Relaxed structures: InGaSTe

In InGaSTe at 1 GPa, every In atom was replaced by Li, Ag, Au or Tl. Each began in the structure of InGaSTe, and the atoms and the lattice relaxed at 1 GPa within its symmetry.

InGaSTe (Fmmm), at 1 GPa, relaxed in PBEsol (GPAW):
{"group": "Fmmm", "cell": {"a": 6.824, "b": 10.478, "c": 10.972}, "sites": [["Ga", "8f", 0.25, 0.25, 0.25], ["In", "8g", 0.2354, 0, 0], ["S", "8h", 0, 0.1833, 0], ["Te", "8i", 0, 0, 0.3052]]}

LiGaSTe (Fmmm), at 1 GPa, relaxed in r2SCAN (VASP):
{"group": "Fmmm", "cell": {"a": 7.157, "b": 8.228, "c": 11.123}, "sites": [["Ga", "8f", 0.25, 0.25, 0.25], ["Li", "8g", 0.1752, 0, 0], ["S", "8i", 0, 0, 0.1859], ["Te", "8h", 0, 0.1654, 0.5]]}

LiGaSTe (Fmmm), at 1 GPa, relaxed in PBEsol (GPAW):
{"group": "Fmmm", "cell": {"a": 7.08, "b": 8.104, "c": 10.843}, "sites": [["Ga", "8f", 0.25, 0.25, 0.25], ["Li", "8g", 0.176, 0, 0], ["S", "8i", 0, 0, 0.1896], ["Te", "8h", 0, 0.1701, 0.5]]}

AgGaSTe (Fmmm), at 1 GPa, relaxed in r2SCAN (VASP):
{"group": "Fmmm", "cell": {"a": 7.229, "b": 8.449, "c": 11.693}, "sites": [["Ag", "8g", 0.1822, 0, 0], ["Ga", "8f", 0.25, 0.25, 0.25], ["S", "8i", 0, 0, 0.1995], ["Te", "8h", 0, 0.1765, 0.5]]}

AgGaSTe (Fmmm), at 1 GPa, relaxed in PBEsol (GPAW):
{"group": "Fmmm", "cell": {"a": 7.001, "b": 8.491, "c": 11.147}, "sites": [["Ag", "8g", 0.1886, 0, 0], ["Ga", "8f", 0.25, 0.25, 0.25], ["S", "8i", 0, 0, 0.2051], ["Te", "8h", 0, 0.1879, 0.5]]}

AuGaSTe (Fmmm), at 1 GPa, relaxed in r2SCAN (VASP):
{"group": "Fmmm", "cell": {"a": 6.971, "b": 8.709, "c": 11.641}, "sites": [["Au", "8g", 0.192, 0, 0], ["Ga", "8f", 0.25, 0.25, 0.25], ["S", "8i", 0, 0, 0.2012], ["Te", "8h", 0, 0.1881, 0.5]]}

AuGaSTe (Fmmm), at 1 GPa, relaxed in PBEsol (GPAW):
{"group": "Fmmm", "cell": {"a": 6.901, "b": 8.75, "c": 11.05}, "sites": [["Au", "8g", 0.1966, 0, 0], ["Ga", "8f", 0.25, 0.25, 0.25], ["S", "8i", 0, 0, 0.205], ["Te", "8h", 0, 0.1929, 0.5]]}

TlGaSTe (Fmmm), at 1 GPa, relaxed in r2SCAN (VASP):
{"group": "Fmmm", "cell": {"a": 7.176, "b": 10.075, "c": 11.46}, "sites": [["Ga", "8f", 0.25, 0.25, 0.25], ["S", "8h", 0, 0.1927, 0], ["Te", "8i", 0, 0, 0.3003], ["Tl", "8g", 0.2419, 0, 0]]}

TlGaSTe (Fmmm), at 1 GPa, relaxed in PBEsol (GPAW):
{"group": "Fmmm", "cell": {"a": 7.056, "b": 9.849, "c": 11.042}, "sites": [["Ga", "8f", 0.25, 0.25, 0.25], ["S", "8h", 0, 0.2003, 0], ["Te", "8i", 0, 0, 0.2925], ["Tl", "8g", 0.2428, 0, 0]]}
